Relaxed structures: PtCu

In PtCu, every Pt atom was replaced by Al or Ni. Each began in the structure of PtCu, and the atoms and the lattice relaxed within its symmetry.

AlCu (R-3m), relaxed in PBEsol (VASP):
{"group": "R-3m", "cell": {"a": 2.748, "c": 12.221}, "sites": [["Al", "3b", 0, 0, 0.5], ["Cu", "3a", 0, 0, 0]]}

AlCu (R-3m), relaxed in WC (GPAW):
{"group": "R-3m", "cell": {"a": 2.758, "c": 12.228}, "sites": [["Al", "3b", 0, 0, 0.5], ["Cu", "3a", 0, 0, 0]]}

NiCu (R-3m), spin-polarized, relaxed in PBEsol (VASP):
{"group": "R-3m", "cell": {"a": 2.474, "c": 12.202}, "sites": [["Cu", "3a", 0, 0, 0], ["Ni", "3b", 0, 0, 0.5]]}

NiCu (R-3m), spin-polarized, relaxed in WC (GPAW):
{"group": "R-3m", "cell": {"a": 2.481, "c": 12.251}, "sites": [["Cu", "3a", 0, 0, 0], ["Ni", "3b", 0, 0, 0.5]]}

AlCu (R-3m), held on the lattice of PtCu, relaxed in PBEsol (VASP):
{"group": "R-3m", "cell": {"a": 2.701, "c": 12.734}, "sites": [["Al", "3b", 0, 0, 0.5], ["Cu", "3a", 0, 0, 0]]}

AlCu (R-3m), held on the lattice of PtCu, relaxed in WC (GPAW):
{"group": "R-3m", "cell": {"a": 2.711, "c": 12.782}, "sites": [["Al", "3b", 0, 0, 0.5], ["Cu", "3a", 0, 0, 0]]}
